Li2MnZrF8 (I-4)

The starting structure is that of Li2CaHfF8 (I-4), with Ca replaced by Mn, and Hf replaced by Zr.

Method
VASP relaxed the atoms and the lattice in PBE+U, with PBE PAW potentials (Li_sv, F, Mn_pv, Zr_sv), a 520 eV cutoff, Gaussian smearing of 0.05 eV, U = 3.9 eV on Mn d and 6×6×6 k-points along the computed cell's own vectors. r2SCAN was run once at that geometry, with no U, from the same starting spins. The spins are collinear and spin–orbit coupling is left out, so no moment has an orbital part. An atom's moment is the part within a sphere round it, so the atoms' moments needn't add up to the cell's. In a test, such moments on V to Ni lay typically 0.2 to 0.4 μB from measured ordered moments. In a test, a search of spin orders like the one below ended with antiparallel spins for three in four known antiferromagnets, and with parallel ones for seven in eight ferromagnets.

Computing times, on virtual CPUs of a shared Intel Xeon server
Method | k-points | Work | Runs | Total CPU time
PBE+U (VASP) | 6×6×6 | 1 cell of 12 atoms, relaxed | 6 | 2.7 h
r2SCAN (VASP) | 6×6×6 | 1 cell of 12 atoms, fixed geometry | 1 | 61 min
A total includes any relaxation, mostly from another method's geometry, and further runs for band edges, spin states, other properties or references, whose cells and meshes can differ.

The PBE+U formation energy is against the pure elements, each relaxed by the same method but with no U on Mn. It includes the fitted corrections of Wang et al. (2021) that the Materials Project uses: −0.462 eV for each F and −1.668 eV for each Mn. In a test on known compounds, such values lay typically 0.05 eV per atom from measured enthalpies, and over 0.18 in one case of ten. It doesn't show whether the crystal is stable against other compounds.

Structure
The crystal is tetragonal (I-4). Its 12-atom cell in POSCAR format:
Li2MnZrF8
1.0
-2.552 2.552 5.2168
2.552 -2.552 5.2168
2.552 2.552 -5.2168
Li F Mn Zr
2 8 1 1
Direct
0.75 0.25 0.5
0 0 0
0.4895 0.4587 0.5953
0.2484 0.7937 0.8716
0.5413 0.1365 0.0308
0.1057 0.5105 0.9692
0.8635 0.8943 0.4047
0.2063 0.0779 0.4547
0.9221 0.3768 0.1284
0.6232 0.7516 0.5453
0.5 0.5 0
0.25 0.75 0.5

Spin moments in μB, in the same order of atoms:
PBE+U: 0.00 0.00 0.01 0.01 0.01 0.01 0.01 0.01 0.01 0.01 4.70 0.01
r2SCAN: 0.00 0.00 0.01 0.02 0.01 0.01 0.01 0.02 0.02 0.02 4.65 0.01

Results
Property | Method and value
Net spin moment of the 12-atom cell | PBE+U gives 5.00 μB, r2SCAN gives 5.00 μB
Formation energy | PBE+U gives −3.546 eV/atom
Volume | PBE+U gives 11.33 Å³ per atom

In PBE+U the state given has parallel spins, and a gap at the computed k-points. Its spins started with sizes of 5 μB on Mn. The crystal was first relaxed from a start with parallel spins, and two other patterns of signs were then tried at that geometry. The first state is the one given. The nearest other had antiparallel spins that cancel, and lay within 1 meV per atom of Mn of it, above or below. So small a difference leaves the true order open. The relaxation kept the symmetry of the atoms and their starting spins. Any distortions of under 0.02 Å were then averaged out.